Relaxed structures: YCu5

In YCu5, every Y atom was replaced by Ca or La. Each began in the structure of YCu5, and the atoms and the lattice relaxed within its symmetry.

CaCu5 (P6/mmm), relaxed in LDA (Quantum ESPRESSO):
{"group": "P6/mmm", "cell": {"a": 4.935, "c": 3.934}, "sites": [["Ca", "1a", 0, 0, 0], ["Cu", "2c", "1/3", "2/3", 0], ["Cu", "3g", 0, 0.5, 0.5]]}

LaCu5 (P6/mmm), relaxed in PBEsol (VASP):
{"group": "P6/mmm", "cell": {"a": 5.094, "c": 4.058}, "sites": [["Cu", "2c", "1/3", "2/3", 0], ["Cu", "3g", 0, 0.5, 0.5], ["La", "1a", 0, 0, 0]]}

LaCu5 (P6/mmm), relaxed in LDA (Quantum ESPRESSO):
{"group": "P6/mmm", "cell": {"a": 5.035, "c": 3.986}, "sites": [["Cu", "2c", "1/3", "2/3", 0], ["Cu", "3g", 0, 0.5, 0.5], ["La", "1a", 0, 0, 0]]}

CaCu5 (P6/mmm), held on the lattice of YCu5, relaxed in PBEsol (VASP):
{"group": "P6/mmm", "cell": {"a": 4.963, "c": 4.026}, "sites": [["Ca", "1a", 0, 0, 0], ["Cu", "2c", "1/3", "2/3", 0], ["Cu", "3g", 0, 0.5, 0.5]]}

CaCu5 (P6/mmm), held on the lattice of YCu5, relaxed in LDA (Quantum ESPRESSO):
{"group": "P6/mmm", "cell": {"a": 4.893, "c": 3.972}, "sites": [["Ca", "1a", 0, 0, 0], ["Cu", "2c", "1/3", "2/3", 0], ["Cu", "3g", 0, 0.5, 0.5]]}
